Relaxed structures: BiAlO3

The crystal structure of BiAlO3 was changed from Pm-3m to P1, R3c, R-3m or P4mm. The composition was held, and the atoms and the lattice relaxed within each structure's symmetry.

BiAlO3 (P4mm), relaxed in PBEsol (VASP):
{"group": "P4mm", "cell": {"a": 3.631, "c": 4.429}, "sites": [["Al", "1a", 0, 0, 0.4598], ["Bi", "1b", 0.5, 0.5, 0.0192], ["O", "1a", 0, 0, 0.8631], ["O", "2c", 0, 0.5, 0.35]]}
